Crystal record: ZrHf7Si8 (Pmmm)

This crystal was built from ZrTi7Si8 (Pmm2; itself made from TiSi by substitution) by replacing Ti by Hf.

How was it computed?
We optimised the atoms and lattice with plane-wave r2SCAN in VASP, keeping the symmetry. For comparison we relaxed it with PBEsol (VASP) and the machine-learned potential PET-MAD-S 1.6.

Computing times, on virtual CPUs of a shared server
Method | k-points | One run
r2SCAN (VASP) | 9×5×4 | 3.4 min on 6 CPUs
PBEsol (VASP) | 9×5×4 | 3.9 min on 2 CPUs
PET-MAD-S 1.6 | n/a | under 1 s on 1 CPU
One run is the wall time to compute the 16-atom cell from scratch, at fixed geometry with those k-points, plus any analysis of its bands, orbitals and charges, which differs between methods.

A machine-learned potential finds that this structure, once disturbed, distorts and gains at least 153 meV per atom. The density of states is a broadened average over interpolated bands, and can be 20% or more from the value at the Fermi level itself.

Where are the atoms?
The crystal is orthorhombic, Pmmm (No. 47), with a = 3.865 Å, b = 7.551 Å, c = 9.654 Å. Its sites are Si 2m (0, 0.248, 0), 4v (1/2, 0.249, 0.252), 2n (0, 0.250, 1/2); Hf 2r (0, 1/2, 0.251), 1b (1/2, 0, 0), 2q (0, 0, 0.251), 1h (1/2, 1/2, 1/2), 1d (1/2, 0, 1/2); Zr 1f (1/2, 1/2, 0).

What is known of its stability?
At 0 K, PET-MAD-S 1.6 finds it unstable, with imaginary vibration at the zone centre (down to 58i cm⁻¹).

What does the calculation predict?
Method | Formation energy (eV/atom) | Volume per atom (Å³) | Density of states within 0.4 eV of E_F (states/eV per atom)
r2SCAN | −0.458 | 17.61 | 0.46
PBEsol | −0.551 | 17.05 | 0.50
PET-MAD-S 1.6 | −0.458 | 17.65 | n/a

It has no band gap in r2SCAN, and the states at the Fermi level are mainly Hf d.